Orthorhombic Co2SnO4 from first principles

The starting structure is Materials Project mp-36028.

VASP relaxed the atoms and the lattice in PBE+U, with PBE PAW potentials (O, Co, Sn_d), a 520 eV cutoff, Gaussian smearing of 0.05 eV, U = 3.32 eV on Co d and 5×5×5 k-points along the computed cell's own vectors. r2SCAN was run once at that geometry, with no U, from the same starting spins. The spins are collinear and spin–orbit coupling is left out, so no moment has an orbital part. An atom's moment is the part within a sphere round it, so the atoms' moments needn't add up to the cell's. In a test, such moments on V to Ni lay typically 0.2 to 0.4 μB from measured ordered moments. In a test, a search of spin orders like the one below ended with antiparallel spins for three in four known antiferromagnets, and with parallel ones for seven in eight ferromagnets.

Computing times, on virtual CPUs of a shared server
Method | k-points | Work | Runs | Total CPU time
PBE+U (VASP) | 5×5×5 | 1 cell of 14 atoms, relaxed | 6 | 74 min
r2SCAN (VASP) | 5×5×5 | 1 cell of 14 atoms, fixed geometry | 1 | 31 min
A total includes any relaxation, mostly from another method's geometry, and further runs for band edges, spin states, other properties or references, whose cells and meshes can differ.

The PBE+U formation energy is against the pure elements, each relaxed by the same method but with no U on Co. It includes the fitted corrections of Wang et al. (2021) that the Materials Project uses: −0.687 eV for each O and −1.638 eV for each Co. In a test on known compounds, such values lay typically 0.05 eV per atom from measured enthalpies, and over 0.18 in one case of ten. It doesn't show whether the crystal is stable against other compounds.

Property | Method and value
Net spin moment of the 14-atom cell | PBE+U gives 0.00 μB, r2SCAN gives 0.00 μB
Formation energy | PBE+U gives −1.657 eV/atom
Volume | PBE+U gives 11.98 Å³ per atom

In PBE+U the state given has antiparallel spins that cancel, and a gap at the computed k-points. Its spins started with sizes of 4 μB on Co. The crystal was first relaxed from a start with parallel spins, and two other patterns of signs were then tried at that geometry. The lower lay 28 meV per atom of Co below the first state, so it was relaxed in its turn and is the one given. The first had parallel spins, with a net moment of 12.00 μB for this cell. An order that wasn't tried may lie lower. The relaxation kept the symmetry of the atoms and their starting spins. Any distortions of under 0.02 Å were then averaged out.

The crystal is orthorhombic, Imma (No. 74), with a = 6.065 Å, b = 6.303 Å, c = 8.775 Å. These and the sites are of the conventional cell, and the computed one has 14 atoms.

Element | Site | Position | Spin moment in PBE+U (μB) | Spin moment in r2SCAN (μB)
O | 8i | 0.2345, 1/4, 0.5025 | 0.01 | 0.01
O | 8h | 0, 0.0176, 0.7355 | −0.04 | −0.04
Co | 4e | 0, 1/4, 0.1395 | 2.69 | 2.63
Co | 4d | 1/4, 1/4, 3/4 | −2.69 | −2.64
Sn | 4b | 0, 0, 1/2 | 0.02 | 0.02